Relaxed structures: SrGa2

A uniaxial stress strained SrGa2 along [1-100]. Positive strain is tensile. The atoms and the rest of the lattice relaxed, so that the only stress is the imposed one.

SrGa2 (P6/mmm), relaxed in PBEsol (GPAW):
{"group": "P6/mmm", "cell": {"a": 4.315, "c": 4.71}, "sites": [["Ga", "2d", "1/3", "2/3", 0.5], ["Sr", "1a", 0, 0, 0]]}

SrGa2 (P6/mmm), relaxed in LDA (VASP):
{"group": "P6/mmm", "cell": {"a": 4.234, "c": 4.643}, "sites": [["Ga", "2d", "1/3", "2/3", 0.5], ["Sr", "1a", 0, 0, 0]]}

SrGa2 (P6/mmm), relaxed in r2SCAN (GPAW):
{"group": "P6/mmm", "cell": {"a": 4.321, "c": 4.793}, "sites": [["Ga", "2d", "1/3", "2/3", 0.5], ["Sr", "1a", 0, 0, 0]]}

SrGa2 (P6/mmm), -0.8% uniaxial strain along [1-100], relaxed in PBEsol (GPAW):
{"group": "Cmmm", "cell": {"a": 4.322, "b": 7.414, "c": 4.717}, "sites": [["Ga", "4j", 0, 0.3329, 0.5], ["Sr", "2a", 0, 0, 0]]}

SrGa2 (P6/mmm), -0.8% uniaxial strain along [1-100], relaxed in r2SCAN (GPAW):
{"group": "Cmmm", "cell": {"a": 4.328, "b": 7.425, "c": 4.798}, "sites": [["Ga", "4j", 0, 0.3329, 0.5], ["Sr", "2a", 0, 0, 0]]}

SrGa2 (P6/mmm), +0.8% uniaxial strain along [1-100], relaxed in PBEsol (GPAW):
{"group": "Cmmm", "cell": {"a": 4.309, "b": 7.534, "c": 4.702}, "sites": [["Ga", "4j", 0, 0.3337, 0.5], ["Sr", "2a", 0, 0, 0]]}

SrGa2 (P6/mmm), +0.8% uniaxial strain along [1-100], relaxed in r2SCAN (GPAW):
{"group": "Cmmm", "cell": {"a": 4.315, "b": 7.545, "c": 4.787}, "sites": [["Ga", "4j", 0, 0.3337, 0.5], ["Sr", "2a", 0, 0, 0]]}

SrGa2 (P6/mmm), +1.6% uniaxial strain along [1-100], relaxed in PBEsol (GPAW):
{"group": "Cmmm", "cell": {"a": 4.303, "b": 7.594, "c": 4.693}, "sites": [["Ga", "4j", 0, 0.3341, 0.5], ["Sr", "2a", 0, 0, 0]]}

SrGa2 (P6/mmm), +1.6% uniaxial strain along [1-100], relaxed in LDA (VASP):
{"group": "Cmmm", "cell": {"a": 4.222, "b": 7.452, "c": 4.627}, "sites": [["Ga", "4j", 0, 0.334, 0.5], ["Sr", "2a", 0, 0, 0]]}

SrGa2 (P6/mmm), +1.6% uniaxial strain along [1-100], relaxed in r2SCAN (GPAW):
{"group": "Cmmm", "cell": {"a": 4.31, "b": 7.604, "c": 4.779}, "sites": [["Ga", "4j", 0, 0.334, 0.5], ["Sr", "2a", 0, 0, 0]]}

SrGa2 (P6/mmm), +1.6% uniaxial strain along [1-100], other dimensions held, relaxed in PBEsol (GPAW):
{"group": "Cmmm", "cell": {"a": 4.315, "b": 7.594, "c": 4.71}, "sites": [["Ga", "4j", 0, 0.334, 0.5], ["Sr", "2a", 0, 0, 0]]}

SrGa2 (P6/mmm), +1.6% uniaxial strain along [1-100], other dimensions held, relaxed in r2SCAN (GPAW):
{"group": "Cmmm", "cell": {"a": 4.321, "b": 7.604, "c": 4.793}, "sites": [["Ga", "4j", 0, 0.3339, 0.5], ["Sr", "2a", 0, 0, 0]]}
